Relaxed structures: Ga2AlAs2Sb

In Ga2AlAs2Sb, one Ga atom in 8 (next to 1 As and 3 Sb) was replaced by Mg, Fe or Pb. All runs used one cell of 24 atoms, in which the atoms and the lattice relaxed.

Mg substituting for Ga (next to 1 As and 3 Sb) in Ga2AlAs2Sb (P3m1), 1 in 8, spin-polarized, relaxed in PBE (GPAW):
{"group": "P3m1", "cell": {"a": 8.309, "c": 10.441}, "sites": [["Al", "1c", "2/3", "1/3", 0.0087], ["Al", "3d", 0.1681, 0.3363, 0.0182], ["As", "1a", 0, 0, 0.3925], ["As", "1b", "1/3", "2/3", 0.0972], ["As", "3d", 0.3369, 0.1685, 0.0874], ["As", "3d", 0.5003, 0.0006, 0.4126], ["Ga", "1b", "1/3", "2/3", 0.3375], ["Ga", "3d", 0.0034, 0.5017, 0.6524], ["Ga", "3d", 0.3347, 0.1674, 0.3288], ["Mg", "1a", 0, 0, 0.6338], ["Sb", "1c", "2/3", "1/3", 0.75], ["Sb", "3d", 0.1673, 0.3346, 0.7607]]}

Fe substituting for Ga (next to 1 As and 3 Sb) in Ga2AlAs2Sb (P3m1), 1 in 8, spin-polarized, relaxed in PBE (GPAW):
{"group": "P3m1", "cell": {"a": 8.263, "c": 10.33}, "sites": [["Al", "1c", "2/3", "1/3", 0.0128], ["Al", "3d", 0.1669, 0.3338, 0.0139], ["As", "1a", 0, 0, 0.4148], ["As", "1b", "1/3", "2/3", 0.09], ["As", "3d", 0.3339, 0.167, 0.0889], ["As", "3d", 0.5002, 0.0005, 0.411], ["Fe", "1a", 0, 0, 0.6445], ["Ga", "1b", "1/3", "2/3", 0.3336], ["Ga", "3d", 0.0024, 0.5012, 0.6518], ["Ga", "3d", 0.3306, 0.1653, 0.3323], ["Sb", "1c", "2/3", "1/3", 0.7523], ["Sb", "3d", 0.1586, 0.3173, 0.7528]]}

Pb substituting for Ga (next to 1 As and 3 Sb) in Ga2AlAs2Sb (P3m1), 1 in 8, relaxed in PBE (GPAW):
{"group": "P3m1", "cell": {"a": 8.452, "c": 10.38}, "sites": [["Al", "1c", "2/3", "1/3", 0.012], ["Al", "3d", 0.1679, 0.3359, 0.02], ["As", "1a", 0, 0, 0.3904], ["As", "1b", "1/3", "2/3", 0.0949], ["As", "3d", 0.3352, 0.1676, 0.0856], ["As", "3d", 0.5, 0.0001, 0.4087], ["Ga", "1b", "1/3", "2/3", 0.3369], ["Ga", "3d", 0.3378, 0.1689, 0.3294], ["Ga", "3d", 0.5026, 0.0052, 0.6492], ["Pb", "1a", 0, 0, 0.6555], ["Sb", "1c", "2/3", "1/3", 0.7514], ["Sb", "3d", 0.1801, 0.3603, 0.76]]}
